Relaxed structures: La5YO9

One point defect at a time was put into La5YO9: O vacancy (site 2 of 9); La vacancy (site 3 of 5). The perfect cell has 45 atoms. Its lattice was held, and the atoms relaxed.

La5YO9 (P3m1), relaxed in PBEsol (Quantum ESPRESSO):
{"group": "P3m1", "cell": {"a": 3.87, "c": 17.996}, "sites": [["La", "1a", 0, 0, 0.08], ["La", "1a", 0, 0, 0.4204], ["La", "1b", "1/3", "2/3", 0.2531], ["La", "1b", "1/3", "2/3", 0.5936], ["La", "1b", "1/3", "2/3", 0.9126], ["O", "1a", 0, 0, 0.2138], ["O", "1a", 0, 0, 0.5543], ["O", "1a", 0, 0, 0.8733], ["O", "1b", "1/3", "2/3", 0.1156], ["O", "1b", "1/3", "2/3", 0.4559], ["O", "1b", "1/3", "2/3", 0.7771], ["O", "1c", "2/3", "1/3", 0.3339], ["O", "1c", "2/3", "1/3", 0.6725], ["O", "1c", "2/3", "1/3", 0.9932], ["Y", "1a", 0, 0, 0.7506]]}

A neutral O vacancy (site 2 of 9) in La5YO9 (P3m1), 45-atom cell, relaxed in PBEsol (Quantum ESPRESSO):
{"group": "P31m", "cell": {"a": 6.703, "c": 17.996}, "sites": [["La", "1a", 0, 0, 0.2532], ["La", "1a", 0, 0, 0.5958], ["La", "1a", 0, 0, 0.9162], ["La", "2b", "1/3", "2/3", 0.2535], ["La", "2b", "1/3", "2/3", 0.5917], ["La", "2b", "1/3", "2/3", 0.9131], ["La", "3c", 0, 0.3319, 0.42], ["La", "3c", 0, 0.3338, 0.0806], ["O", "1a", 0, 0, 0.1161], ["O", "1a", 0, 0, 0.4556], ["O", "2b", "1/3", "2/3", 0.1161], ["O", "2b", "1/3", "2/3", 0.4553], ["O", "2b", "1/3", "2/3", 0.7789], ["O", "3c", 0, 0.3284, 0.8717], ["O", "3c", 0, 0.3304, 0.5538], ["O", "3c", 0, 0.3336, 0.214], ["O", "3c", 0, 0.6574, 0.6728], ["O", "3c", 0, 0.6603, 0.993], ["O", "3c", 0, 0.6673, 0.3337], ["Y", "3c", 0, 0.3506, 0.75]]}

A neutral La vacancy (site 3 of 5) in La5YO9 (P3m1), 45-atom cell, spin-polarized, relaxed in PBEsol (Quantum ESPRESSO):
{"group": "P31m", "cell": {"a": 6.703, "c": 17.996}, "sites": [["La", "1a", 0, 0, 0.2583], ["La", "1a", 0, 0, 0.9146], ["La", "2b", "1/3", "2/3", 0.2529], ["La", "2b", "1/3", "2/3", 0.5935], ["La", "2b", "1/3", "2/3", 0.9151], ["La", "3c", 0, 0.3316, 0.0811], ["La", "3c", 0, 0.3383, 0.4204], ["O", "1a", 0, 0, 0.1137], ["O", "1a", 0, 0, 0.4054], ["O", "1a", 0, 0, 0.7761], ["O", "2b", "1/3", "2/3", 0.1162], ["O", "2b", "1/3", "2/3", 0.4574], ["O", "2b", "1/3", "2/3", 0.7826], ["O", "3c", 0, 0.3237, 0.2144], ["O", "3c", 0, 0.3316, 0.8752], ["O", "3c", 0, 0.3494, 0.5506], ["O", "3c", 0, 0.6124, 0.6807], ["O", "3c", 0, 0.6289, 0.3328], ["O", "3c", 0, 0.6657, 0.9942], ["Y", "3c", 0, 0.3303, 0.7516]]}
